Relaxed structures: PtAgCu2

Films of PtAgCu2 with (110) faces were cut to different thicknesses. Each has the bulk's composition, and bare surfaces. The in-plane lattice was held at the bulk's, and all atoms relaxed.

PtAgCu2 (P4/mmm), relaxed in r2SCAN:
{"group": "P4/mmm", "cell": {"a": 2.821, "c": 6.979}, "sites": [["Ag", "1b", 0, 0, 0.5], ["Cu", "2h", 0.5, 0.5, 0.2406], ["Pt", "1a", 0, 0, 0]]}

PtAgCu2 (P4/mmm), relaxed in PBEsol:
{"group": "P4/mmm", "cell": {"a": 2.793, "c": 6.976}, "sites": [["Ag", "1b", 0, 0, 0.5], ["Cu", "2h", 0.5, 0.5, 0.242], ["Pt", "1a", 0, 0, 0]]}

The (110) surface of PtAgCu2 (P4/mmm), 3.9 Å film, relaxed in r2SCAN:
8
Lattice="6.979 0 0 0 3.9889 0 0 0 14.9744" pbc="T T F"
Pt 0 1.994 6.525
Ag 3.49 1.994 6.453
Cu 1.653 0 6.553
Cu 5.326 0 6.553
Pt 0 0 8.45
Cu 1.653 1.994 8.422
Cu 5.326 1.994 8.422
Ag 3.49 0 8.521

The (110) surface of PtAgCu2 (P4/mmm), 3.9 Å film, relaxed in PBEsol:
8
Lattice="6.9765 0 0 0 3.9495 0 0 0 14.9744" pbc="T T F"
Pt 0 1.975 6.544
Ag 3.488 1.975 6.461
Cu 1.673 0 6.56
Cu 5.303 0 6.56
Pt 0 0 8.431
Cu 1.673 1.975 8.415
Cu 5.303 1.975 8.415
Ag 3.488 0 8.513

The (110) surface of PtAgCu2 (P4/mmm), 5.9 Å film, relaxed in r2SCAN:
12
Lattice="6.979 0 0 0 3.9889 0 0 0 16.9488" pbc="T T F"
Ag 3.49 1.994 6.402
Cu 1.642 0 6.53
Cu 5.337 0 6.53
Pt 0 1.994 6.575
Pt 0 0 8.474
Ag 3.49 0 8.474
Cu 1.744 1.994 8.474
Cu 5.235 1.994 8.474
Cu 1.642 0 10.419
Cu 5.337 0 10.419
Pt 0 1.994 10.374
Ag 3.49 1.994 10.547

The (110) surface of PtAgCu2 (P4/mmm), 5.9 Å film, relaxed in PBEsol:
12
Lattice="6.9765 0 0 0 3.9495 0 0 0 16.9488" pbc="T T F"
Ag 3.488 1.975 6.425
Cu 1.658 0 6.551
Cu 5.319 0 6.551
Pt 0 1.975 6.594
Pt 0 0 8.474
Ag 3.488 0 8.474
Cu 1.752 1.975 8.474
Cu 5.224 1.975 8.474
Cu 1.658 0 10.398
Cu 5.319 0 10.398
Pt 0 1.975 10.354
Ag 3.488 1.975 10.523

The (110) surface of PtAgCu2 (P4/mmm), 7.9 Å film, relaxed in r2SCAN:
16
Lattice="6.979 0 0 0 3.9889 0 0 0 18.9232" pbc="T T F"
Ag 3.49 1.994 6.386
Cu 1.632 0 6.539
Cu 5.347 0 6.539
Pt 0 1.994 6.592
Ag 3.49 0 8.425
Pt 0 0 8.507
Cu 1.739 1.994 8.453
Cu 5.24 1.994 8.453
Pt 0 1.994 10.417
Cu 1.739 0 10.47
Cu 5.24 0 10.47
Ag 3.49 1.994 10.498
Pt 0 0 12.332
Cu 1.632 1.994 12.384
Cu 5.347 1.994 12.384
Ag 3.49 0 12.537

The (110) surface of PtAgCu2 (P4/mmm), 7.9 Å film, relaxed in PBEsol:
16
Lattice="6.9765 0 0 0 3.9495 0 0 0 18.9232" pbc="T T F"
Ag 3.488 1.975 6.423
Cu 1.648 0 6.567
Cu 5.329 0 6.567
Pt 0 1.975 6.616
Ag 3.488 0 8.439
Pt 0 0 8.511
Cu 1.743 1.975 8.465
Cu 5.233 1.975 8.465
Pt 0 1.975 10.412
Cu 1.743 0 10.458
Cu 5.233 0 10.458
Ag 3.488 1.975 10.484
Pt 0 0 12.307
Cu 1.648 1.975 12.356
Cu 5.329 1.975 12.356
Ag 3.488 0 12.5
